Relaxed structures: Mo2Se3Te

The Se and Te atoms of Mo2Se3Te were arranged in different patterns on the sites that they share. All patterns used one cell of 12 atoms with 8 of these sites, and the atoms and the lattice relaxed.

Mo2Se3Te (P3m1), P3m1 order with 6% unlike pairs, relaxed in r2SCAN+D3(BJ) (VASP):
{"group": "P3m1", "cell": {"a": 3.358, "c": 13.269}, "sites": [["Mo", "1a", 0, 0, 0.2548], ["Mo", "1b", "1/3", "2/3", 0.7387], ["Se", "1a", 0, 0, 0.6164], ["Se", "1b", "1/3", "2/3", 0.1314], ["Se", "1b", "1/3", "2/3", 0.3784], ["Te", "1a", 0, 0, 0.8803]]}

Mo2Se3Te (P3m1), P3m1 order with 24% unlike pairs, relaxed in r2SCAN+D3(BJ) (VASP):
{"group": "P3m1", "cell": {"a": 3.358, "c": 13.27}, "sites": [["Mo", "1a", 0, 0, 0.2418], ["Mo", "1b", "1/3", "2/3", 0.7579], ["Se", "1a", 0, 0, 0.8802], ["Se", "1b", "1/3", "2/3", 0.1182], ["Se", "1b", "1/3", "2/3", 0.3652], ["Te", "1a", 0, 0, 0.6164]]}

Mo2Se3Te (P-6m2), P3m1 order with 15% unlike pairs, relaxed in r2SCAN+D3(BJ) (VASP):
{"group": "P-6m2", "cell": {"a": 3.358, "c": 26.557}, "sites": [["Mo", "1a", 0, 0, 0], ["Mo", "1b", 0, 0, 0.5], ["Mo", "2i", "2/3", "1/3", 0.2421], ["Se", "2g", 0, 0, 0.1809], ["Se", "2i", "2/3", "1/3", 0.0617], ["Se", "2i", "2/3", "1/3", 0.4383], ["Te", "2g", 0, 0, 0.3127]]}

Mo2Se3Te (P-3m1), relaxed in r2SCAN+D3(BJ) (VASP):
{"group": "P-3m1", "cell": {"a": 3.358, "c": 26.556}, "sites": [["Mo", "2d", "1/3", "2/3", 0.3794], ["Mo", "2d", "1/3", "2/3", 0.8785], ["Se", "2d", "1/3", "2/3", 0.0598], ["Se", "2d", "1/3", "2/3", 0.1832], ["Se", "2d", "1/3", "2/3", 0.5594], ["Te", "2d", "1/3", "2/3", 0.6912]]}
